Ag2ZnSnS4 (Pc)

This crystal was derived from Ag2ZnSiS4 (Pc) by replacing Si by Sn.

How was it computed?
The geometry is from r2SCAN (our DFT code, 500 eV cutoff) under symmetry constraints. Single-point runs followed with the hybrid HSE06 (our DFT code). Values from PBEsol (our DFT code) follow a separate relaxation.

Computing times, on virtual CPUs of a shared AMD EPYC server
Method | k-points | One run
r2SCAN (our DFT code) | 5×4×3 | 3.4 min on 1 CPU
PBEsol (our DFT code) | 5×4×3 | 1.6 min on 1 CPU
r2SCAN+D3(BJ)-ATM (our DFT code) | 5×4×3 | 90 s on 1 CPU
DD-PBE0 (VASP) | 3×2×2 | not given
HSE06 (our DFT code) | 3×3×2 | 2 min on 2 CPUs
One run is the wall time to compute the 16-atom cell from scratch, at fixed geometry with those k-points, plus any analysis of its bands, orbitals and charges, which differs between methods. One run of DD-PBE0 (VASP) leaves out the run for its permittivity. Semilocal runs correct the energies, forces and stresses of HSE06 (our DFT code) for a coarse k-mesh, and a single run's time leaves them out.

The formation energy's elemental references include the S8 molecule. The HSE06 k-mesh is coarse, which can put its gap about 0.05 eV off.

Where are the atoms?
The crystal is monoclinic (Pc). Its primitive cell in fractional coordinates:
a, b, c = 6.614, 6.834, 10.503 Å; α, β, γ = 90°, 129.08°, 90°
Sn 0.5017 0.1764 0.503
Sn 0.5017 0.8236 0.003
S 0.8814 0.1871 0.5172
S 0.8814 0.8129 0.0172
S 0.599 0.3187 0.7461
S 0.599 0.6813 0.2461
S 0.3808 0.1612 0.9917
S 0.3808 0.8388 0.4917
S 0.1497 0.3512 0.2604
S 0.1497 0.6488 0.7604
Zn 0.2535 0.3219 0.7553
Zn 0.2535 0.6781 0.2553
Ag 0.0085 0.1625 0.0035
Ag 0.0085 0.8375 0.5035
Ag 0.7601 0.3358 0.2549
Ag 0.7601 0.6642 0.7549

What is known of its stability?
At 0 K, r2SCAN finds no imaginary vibration at the zone centre.

What does the calculation predict?
Band gap (eV): r2SCAN gives 1.09, HSE06 gives 1.77, PBEsol gives 0.50
Formation energy (eV/atom): r2SCAN gives −0.516, PBEsol gives −0.404
Volume per atom (Å³): r2SCAN gives 23.03, PBEsol gives 22.29
Bulk modulus (GPa): PBEsol gives 65

In r2SCAN the gap is direct; the valence edge is mainly S p and Ag d.

What has been measured?
A sample of this composition has been made, with a cell that fits I-4 (Mangelis et al., 2019).